Relaxed structures: FeBNP

In FeBNP, every Fe atom was replaced by Ti, Mn, Ni or Ru. Each began in the structure of FeBNP, and the atoms and the lattice relaxed within its symmetry.

NiBNP (P-6m2), held on the lattice of FeBNP, spin-polarized, relaxed in rev-vdW-DF2 (VASP):
{"group": "P-6m2", "cell": {"a": 3.152, "c": 5.455}, "sites": [["B", "1b", 0, 0, 0.5], ["N", "1e", "2/3", "1/3", 0], ["Ni", "1a", 0, 0, 0], ["P", "1d", "1/3", "2/3", 0.5]]}
